Orthorhombic FePtMn2Co2Ni2 from first principles

This crystal was derived from FePtNi6 (P-6m2) by replacing 33.3% of the Ni by Mn in an ordered pattern, then making a 1 + 1 superlattice of Ni and Co (100) planes ({0001} on the underlying hexagonal axes).

GPAW relaxed the cell in PBEsol, with GPAW's PBE PAW data sets, plane waves to 650 eV, Gaussian smearing of 0.1 eV. That geometry also served for r2SCAN (VASP) and TM (VASP). A copy was also relaxed with the machine-learned potential SevenNet-0.

Computing times, on virtual CPUs of a shared AMD EPYC server
Method | k-points | One run
PBEsol (GPAW) | 9×8×8 | 6 min on 8 CPUs
r2SCAN (VASP) | 9×8×8 | not given
TM (VASP) | 9×8×8 | not given
SevenNet-0 | n/a | under 1 s on 1 CPU
PBEsol+DMFT (w2dynamics) | 8×8×8 | not given
One run is the wall time to compute the 8-atom cell from scratch, at fixed geometry with those k-points, plus any analysis of its bands, orbitals and charges, which differs between methods. DMFT's k-points and times are for primitive cells, which can have fewer atoms, and one run covers its bands and all the iterations of its loop.

The formation energy's elemental references include antiferromagnetic fcc Mn. TM is Tao and Mo's meta-GGA, which comes from an expansion of the density matrix. The density of states is a broadened average over interpolated bands, and can be 20% or more from the value at the Fermi level itself. The spins were started parallel, and another order may lie lower.

The crystal is orthorhombic (Amm2). Its primitive cell in POSCAR format:
FePtMn2Co2Ni2
1.0
0 0 -4.1469
2.4262 -4.3892 0
-5.0152 -0.0021 0
Fe Mn Co Ni Pt
1 2 2 2 1
Direct
0 0.0055 0.9945
0 0.51 0.49
0.5 0.8169 0.1831
0 0.0024 0.4925
0 0.5075 0.9976
0.5 0.3233 0.1645
0.5 0.8356 0.6767
0.5 0.3321 0.6679

At 0 K, SevenNet-0 finds no imaginary vibration in a supercell of 64 atoms. In PBEsol it is unstable against its elements.

Property | Method and value
Formation energy (eV/atom) | PBEsol gives 0.032, SevenNet-0 gives −0.055
Spin moment per atom (μB) | PBEsol gives 1.26, r2SCAN gives 1.86, TM gives 1.56
Volume per atom (Å³) | PBEsol gives 11.41, SevenNet-0 gives 11.62
Bulk modulus (GPa) | SevenNet-0 gives 114
Density of states within 0.4 eV of E_F (states/eV per atom) | PBEsol gives 1.47, r2SCAN gives 0.73, TM gives 1.22

It has no band gap in PBEsol. Dynamical mean-field theory (PBEsol+DMFT in w2dynamics; U = 7.3 eV and J = 0.88 eV on Co d; U = 6.6 eV and J = 0.82 eV on Fe d; U = 6 eV and J = 0.76 eV on Mn d; U = 8.5 eV and J = 0.93 eV on Ni d) describes the paramagnet at 600 K. Such results depend on U and J. The paramagnet is a bad metal, in which d electrons of Fe and Mn scatter too strongly to form quasiparticles, so it has no mass enhancement. It has unscreened d moments of up to 3.0 μB.